Crystal record: In3Ga3P5Bi (Cm)

In3Ga3P5Bi was modelled from In3Al3P5Sb (Cm; itself made from InP by substitution) by replacing Sb by Bi, then replacing Al by Ga.

How was it computed?
Structure relaxed by r2SCAN in our DFT code. Relaxed separately: the hybrid HSE06 (our DFT code) and PBEsol (our DFT code).

Computing times, on virtual CPUs of a shared Intel Xeon server
Method | k-points | One run
r2SCAN (our DFT code) | 6×6×3 | 4 min on 1 CPU
PBEsol (our DFT code) | 6×6×3 | 2 min on 1 CPU
MS-PBEl (VASP) | 6×6×3 | not given
r2SCAN+SOC (our DFT code) | 6×6×3 | 3.4 min on 2 CPUs
HSE06 (our DFT code) | 4×4×2 | 99 s on 2 CPUs
HSEsol (our DFT code) | 4×4×2 | 1.7 min on 2 CPUs
One run is the wall time to compute the 12-atom cell from scratch, at fixed geometry with those k-points, plus any analysis of its bands, orbitals and charges, which differs between methods. Semilocal runs correct the energies, forces and stresses of HSE06 (our DFT code) and HSEsol (our DFT code) for a coarse k-mesh, and a single run's time leaves them out.

Spin-orbit coupling is left out of the properties listed below, though the crystal holds Bi. The formation energy's elemental references include orthorhombic P. The HSE06 k-mesh is coarse, which can put its gap about 0.05 eV off.

What does the calculation predict?
Property | r2SCAN | HSE06 | PBEsol
Band gap (eV) | 0.15 | 0.50 | 0.00
Formation energy (eV/atom) | −0.301 | −0.286 | −0.173
Volume per atom (Å³) | 24.68 | 24.69 | 24.39
Bulk modulus (GPa) | n/a | n/a | 65
Harmonic-mean electron mass (m_e) | n/a | 0.075 | n/a

The r2SCAN gap is so narrow that the bands may be crossed or inverted. The tight-binding model GFN1-xTB has no result, as it failed a test of convergence.

What is known of its stability?
At 0 K, r2SCAN finds no imaginary vibration at the zone centre.

Where are the atoms?
The crystal is monoclinic, Cm (No. 8), with a = 15.266 Å, b = 4.100 Å, c = 9.821 Å, β = 105.5°. Its sites are Ga 2a (0.3893, 0, 0.306), 2a (0.7811, 0, 0.561), 2a (0.7084, 0, 0.932); P 2a (0.2670, 0, 0.420), 2a (0.9792, 0, 0.344), 2a (0.9291, 0, 0.718), 2a (0.6620, 0, 0.681), 2a (0.5985, 0, 0.062); In 2a (0.1115, 0, 0.221), 2a (0.0613, 0, 0.604), 2a (0.4474, 0, 0.875); Bi 2a (0.3151, 0, 0.025).